Crystal record: YInZr2N4 (Cmmm)

This crystal was modelled from ScInZr2N4 (Cmmm; itself made from ZrN by substitution) by replacing Sc by Y.

Method
Structure relaxed by PBEsol in the program VASP. Relaxed separately: the machine-learned potential PET-OMat-S.

Computing times, on virtual CPUs of a shared server
Method | k-points | One run
PBEsol (VASP) | 7×7×12 | 3.1 min on 2 CPUs
r2SCAN (VASP) | 7×7×12 | 3 min on 12 CPUs
PET-OMat-S | n/a | under 1 s on 1 CPU
One run is the wall time to compute the 8-atom cell from scratch, at fixed geometry with those k-points, plus any analysis of its bands, orbitals and charges, which differs between methods.

The density of states is a broadened average over interpolated bands, and can be 20% or more from the value at the Fermi level itself.

Structure
The crystal is orthorhombic (Cmmm). Its primitive cell in POSCAR format:
YInZr2N4
1.0
3.2528 -4.698 0
3.2528 4.698 0
0 0 3.2817
N Y Zr In
4 1 2 1
Direct
0.7425 0.7425 0
0.2501 0.7499 0.5
0.7499 0.2501 0.5
0.2575 0.2575 0
0 0 0.5
0.5 0 0
0 0.5 0
0.5 0.5 0.5

Stability
At 0 K, PET-OMat-S finds no imaginary vibration in a supercell of 16 atoms.

Properties
Formation energy (eV/atom): PBEsol gives −1.319, PET-OMat-S gives −1.187
Volume per atom (Å³): PBEsol gives 12.54, PET-OMat-S gives 12.92
Bulk modulus (GPa): PET-OMat-S gives 190
Density of states at E_F (states/eV per atom): PBEsol gives 0.23

It has no band gap in PBEsol, and the states at the Fermi level are mainly Zr d.